CdBa2Ca2Pd3O8 (P4/mmm)

This crystal was derived from HgBa2Ca2Cu3O8 (P4/mmm) by replacing Cu by Pd, then replacing Hg by Cd.

We optimised the atoms and lattice with plane-wave PBEsol in VASP, keeping the symmetry. We then ran r2SCAN+rVV10 (VASP) on the result. For comparison we relaxed it with the machine-learned potential MACE-MPA-0.

Computing times, on virtual CPUs of a shared server
Method | k-points | One run
PBEsol (VASP) | 8×8×2 | 3.2 min on 4 CPUs
r2SCAN+rVV10 (VASP) | 8×8×2 | 7.2 min on 8 CPUs
MACE-MPA-0 | n/a | under 1 s on 1 CPU
One run is the wall time to compute the 16-atom cell from scratch, at fixed geometry with those k-points, plus any analysis of its bands, orbitals and charges, which differs between methods.

The density of states is a broadened average over interpolated bands, and can be 20% or more from the value at the Fermi level itself. The orbitals' densities at the program's own Fermi level add up to more than the PBEsol density of states. Two such values in three are over 10% too low, and some by half. A review of the runs doubts the density of states, as the average over energy may be centred away from the program's own Fermi level.

{"space_group": "P4/mmm (No. 123)", "abc_angstrom": [3.961, 3.961, 16.052], "angles": [90, 90, 90], "sites": [["O", "2e", 0, 0.5, 0.5], ["O", "2g", 0, 0, 0.1232], ["O", "4i", 0, 0.5, 0.3002], ["Ca", "2h", 0.5, 0.5, 0.4004], ["Pd", "2g", 0, 0, 0.3194], ["Pd", "1b", 0, 0, 0.5], ["Ba", "2h", 0.5, 0.5, 0.1822], ["Cd", "1a", 0, 0, 0]]}

Property | PBEsol | MACE-MPA-0 | r2SCAN+rVV10
Formation energy (eV/atom) | −1.677 | −1.710 | n/a
Volume per atom (Å³) | 15.74 | 16.16 | n/a
Density of states within 0.4 eV of E_F (states/eV per atom) | 0.27 | n/a | 0.22

It has no band gap in PBEsol, and the states at the Fermi level are mainly Pd d and O p.

At 0 K, MACE-MPA-0 finds it unstable, with imaginary vibration at the zone centre (down to 82i cm⁻¹).